Relaxed structures: Ni3TeO6

In Ni3TeO6, every Te atom was replaced by S or Se. Each began in the structure of Ni3TeO6, and the atoms and the lattice relaxed within its symmetry.

Ni3SeO6 (R3), held on the lattice of Ni3TeO6, spin-polarized, relaxed in PBEsol (VASP):
{"group": "R3", "cell": {"a": 5.068, "c": 13.749}, "sites": [["Ni", "3a", 0, 0, 0.4878], ["Ni", "3a", 0, 0, 0.7805], ["Ni", "3a", 0, 0, 0.9831], ["O", "9b", 0.0125, 0.6502, 0.5573], ["O", "9b", 0.0361, 0.366, 0.0519], ["Se", "3a", 0, 0, 0.2894]]}
